Relaxed structures: Cs3RbBr4

A uniaxial stress strained Cs3RbBr4 along [001]. Positive strain is tensile. Indices refer to the conventional cell of the ordered crystal (Cmmm). On the cubic axes of the simpler crystal in which Rb and Cs aren't told apart, [001] is of the type <110>. The atoms and the rest of the lattice relaxed, so that the only stress is the imposed one.

Cs3RbBr4 (Cmmm), +1% uniaxial strain along [001], relaxed in r2SCAN:
{"group": "Cmmm", "cell": {"a": 10.156, "b": 14.441, "c": 5.155}, "sites": [["Br", "4h", 0.2402, 0.5, 0.5], ["Br", "4i", 0, 0.2553, 0], ["Cs", "2a", 0, 0, 0], ["Cs", "4f", 0.25, 0.25, 0.5], ["Rb", "2b", 0, 0.5, 0]]}

Cs3RbBr4 (Cmmm), +1% uniaxial strain along [001], relaxed in PBEsol:
{"group": "Cmmm", "cell": {"a": 9.996, "b": 14.217, "c": 5.077}, "sites": [["Br", "4h", 0.2413, 0.5, 0.5], ["Br", "4i", 0, 0.2547, 0], ["Cs", "2a", 0, 0, 0], ["Cs", "4f", 0.25, 0.25, 0.5], ["Rb", "2b", 0, 0.5, 0]]}

Cs3RbBr4 (Cmmm), +2% uniaxial strain along [001], relaxed in r2SCAN:
{"group": "Cmmm", "cell": {"a": 10.086, "b": 14.434, "c": 5.206}, "sites": [["Br", "4h", 0.2403, 0.5, 0.5], ["Br", "4i", 0, 0.2554, 0], ["Cs", "2a", 0, 0, 0], ["Cs", "4f", 0.25, 0.25, 0.5], ["Rb", "2b", 0, 0.5, 0]]}

Cs3RbBr4 (Cmmm), +2% uniaxial strain along [001], relaxed in PBEsol:
{"group": "Cmmm", "cell": {"a": 9.929, "b": 14.209, "c": 5.127}, "sites": [["Br", "4h", 0.2414, 0.5, 0.5], ["Br", "4i", 0, 0.2548, 0], ["Cs", "2a", 0, 0, 0], ["Cs", "4f", 0.25, 0.25, 0.5], ["Rb", "2b", 0, 0.5, 0]]}

Cs3RbBr4 (Cmmm), +3% uniaxial strain along [001], relaxed in r2SCAN:
{"group": "Cmmm", "cell": {"a": 10.017, "b": 14.426, "c": 5.257}, "sites": [["Br", "4h", 0.2403, 0.5, 0.5], ["Br", "4i", 0, 0.2555, 0], ["Cs", "2a", 0, 0, 0], ["Cs", "4f", 0.25, 0.25, 0.5], ["Rb", "2b", 0, 0.5, 0]]}

Cs3RbBr4 (Cmmm), +3% uniaxial strain along [001], relaxed in PBEsol:
{"group": "Cmmm", "cell": {"a": 9.863, "b": 14.2, "c": 5.178}, "sites": [["Br", "4h", 0.2415, 0.5, 0.5], ["Br", "4i", 0, 0.2549, 0], ["Cs", "2a", 0, 0, 0], ["Cs", "4f", 0.25, 0.25, 0.5], ["Rb", "2b", 0, 0.5, 0]]}

Cs3RbBr4 (Cmmm), +3% uniaxial strain along [001], other dimensions held, relaxed in r2SCAN:
{"group": "Cmmm", "cell": {"a": 10.226, "b": 14.447, "c": 5.257}, "sites": [["Br", "4h", 0.2407, 0.5, 0.5], ["Br", "4i", 0, 0.2554, 0], ["Cs", "2a", 0, 0, 0], ["Cs", "4f", 0.25, 0.25, 0.5], ["Rb", "2b", 0, 0.5, 0]]}

Cs3RbBr4 (Cmmm), +3% uniaxial strain along [001], other dimensions held, relaxed in PBEsol:
{"group": "Cmmm", "cell": {"a": 10.064, "b": 14.224, "c": 5.178}, "sites": [["Br", "4h", 0.2419, 0.5, 0.5], ["Br", "4i", 0, 0.2548, 0], ["Cs", "2a", 0, 0, 0], ["Cs", "4f", 0.25, 0.25, 0.5], ["Rb", "2b", 0, 0.5, 0]]}
